Crystal record: Tb3Ni4Ge4 (Immm)

The starting structure is that of Sc3Cu4Ge4 (Immm), with Sc replaced by Tb, and Cu replaced by Ni.

VASP relaxed the atoms and the lattice in PBE, with PBE PAW potentials (Ni_pv, Ge_d, Tb_3), a 520 eV cutoff, Gaussian smearing of 0.1 eV and 7×7×7 k-points along the computed cell's own vectors. The spins are collinear and spin–orbit coupling is left out, so no moment has an orbital part. An atom's moment is the part within a sphere round it, so the atoms' moments needn't add up to the cell's.

Computing times, on virtual CPUs of a shared Intel Xeon server
Method | k-points | Work | Runs | Total CPU time
PBE (VASP) | 7×7×7 | 1 cell of 11 atoms, relaxed | 6 | 9.8 h
A total includes any relaxation, mostly from another method's geometry, and further runs for band edges, spin states, other properties or references, whose cells and meshes can differ.

The 4f electrons of Tb are frozen in the core, as in Tb³⁺, so no computed moment includes theirs. By Hund's rules the free ion has 9 μB, from spin and orbit together, and a crystal's field can lower that. The PBE formation energy is against the pure elements, each relaxed by the same method, and has no fitted corrections. In a test on known compounds, such values lay typically 0.05 eV per atom from measured enthalpies, and over 0.18 in one case of ten. It doesn't show whether the crystal is stable against other compounds.

Property | Method and value
Net spin moment of the 11-atom cell, without the 4f electrons of Tb | PBE gives 0.00 μB
Formation energy | PBE gives −0.723 eV/atom
Volume | PBE gives 16.98 Å³ per atom

In PBE the state given has no atom with a moment of 0.1 μB or more, and no gap or one of under 0.1 eV. Its spins started with sizes of 1.5 μB on Ni. The crystal was first relaxed from a start with parallel spins, and two other patterns of signs were then tried at that geometry. Both ended with much the same moments as the first. An order that wasn't tried may lie lower. The relaxation kept the symmetry of the atoms and their starting spins. Any distortions of under 0.02 Å were then averaged out.

The crystal is orthorhombic, Immm (No. 71), with a = 4.102 Å, b = 6.717 Å, c = 13.559 Å. These and the sites are of the conventional cell, and the computed one has 11 atoms.

Element | Site | Position | Spin moment in PBE, without the 4f electrons of Tb (μB)
Ni | 8l | 0, 0.1950, 0.3225 | 0.00
Ge | 4j | 0, 1/2, 0.2171 | 0.00
Ge | 4h | 1/2, 0.1939, 0 | 0.00
Tb | 2d | 0, 1/2, 0 | 0.00
Tb | 4i | 0, 0, 0.1295 | 0.00